Hexagonal LiCNS from first principles

LiCNS was modelled from CuCNS (P63mc) by replacing Cu by Li.

We optimised the atoms and lattice with plane-wave PBEsol in VASP, keeping the symmetry. We then ran G0W0@PBE (VASP) on the result. For comparison we relaxed it with the machine-learned potential PET-MAD-S 1.6 and r2SCAN (VASP).

Computing times, on virtual CPUs of a shared server
Method | k-points | One run
PBEsol (VASP) | 7×7×2 | not given
r2SCAN (VASP) | 7×7×2 | not given
PBEsol0 (PySCF) | 4×4×1 | 20 min on 1 CPU
G0W0@PBE (VASP) | 3×3×1 | not given
PET-MAD-S 1.6 | n/a | under 1 s on 1 CPU
One run is the wall time to compute the 8-atom cell from scratch, at fixed geometry with those k-points, plus any analysis of its bands, orbitals and charges, which differs between methods.

The G0W0@PBE gap is rough, as its k-mesh is coarse. The formation energy's elemental references include diamond-cubic C and the S8 molecule.

Property | Method and value
Band gap (eV) | PBEsol gives 4.16, G0W0@PBE gives 7.14, r2SCAN gives 4.61
Formation energy (eV/atom) | PBEsol gives −0.352, PET-MAD-S 1.6 gives −0.473
Volume per atom (Å³) | PBEsol gives 20.31, PET-MAD-S 1.6 gives 20.50, r2SCAN gives 20.14
Mean static permittivity | PBEsol gives 4.1
Bulk modulus (GPa) | PBEsol gives 16, PET-MAD-S 1.6 gives 17
Harmonic-mean hole mass (m_e) | PBEsol gives 1.58
Long-wavelength refractive index | PBEsol gives 1.61

In PBEsol the gap is indirect; the valence edge is mainly S p and N p; the conduction edge is mainly C p and N p.

At 0 K, PBEsol finds no imaginary vibration at the zone centre.

The crystal is hexagonal (P63mc). Its primitive cell in fractional coordinates:
a, b, c = 4.166, 4.166, 10.808 Å; α, β, γ = 90°, 90°, 120°
C 0.6667 0.3333 0.7821
C 0.3333 0.6667 0.2821
N 0.3333 0.6667 0.1734
N 0.6667 0.3333 0.6734
S 0.3333 0.6667 0.4346
S 0.6667 0.3333 0.9346
Li 0.3333 0.6667 0.9961
Li 0.6667 0.3333 0.4961